Relaxed structures: LaScO3

A uniaxial stress strained LaScO3 along [100]. Positive strain is tensile. The atoms and the rest of the lattice relaxed, so that the only stress is the imposed one.

LaScO3 (Pnma), +1.5% uniaxial strain along [100], relaxed in PBEsol:
{"group": "Pnma", "cell": {"a": 5.85, "b": 8.009, "c": 5.611}, "sites": [["La", "4c", 0.0501, 0.75, 0.9873], ["O", "4c", 0.0357, 0.25, 0.6006], ["O", "8d", 0.2029, 0.0531, 0.2023], ["Sc", "4b", 0, 0, 0.5]]}

LaScO3 (Pnma), +3% uniaxial strain along [100], relaxed in PBEsol:
{"group": "Pnma", "cell": {"a": 5.937, "b": 7.979, "c": 5.584}, "sites": [["La", "4c", 0.0544, 0.75, 0.9865], ["O", "4c", 0.0372, 0.25, 0.601], ["O", "8d", 0.2016, 0.0528, 0.2003], ["Sc", "4b", 0, 0, 0.5]]}

LaScO3 (Pnma), +4.5% uniaxial strain along [100], relaxed in PBEsol:
{"group": "Pnma", "cell": {"a": 6.023, "b": 7.949, "c": 5.558}, "sites": [["La", "4c", 0.0588, 0.75, 0.9857], ["O", "4c", 0.0384, 0.25, 0.6014], ["O", "8d", 0.2002, 0.0525, 0.1984], ["Sc", "4b", 0, 0, 0.5]]}

LaScO3 (Pnma), +4.5% uniaxial strain along [100], other dimensions held, relaxed in PBEsol:
{"group": "Pnma", "cell": {"a": 6.023, "b": 8.039, "c": 5.639}, "sites": [["La", "4c", 0.0562, 0.75, 0.9862], ["O", "4c", 0.0392, 0.25, 0.6027], ["O", "8d", 0.2009, 0.0536, 0.2007], ["Sc", "4b", 0, 0, 0.5]]}
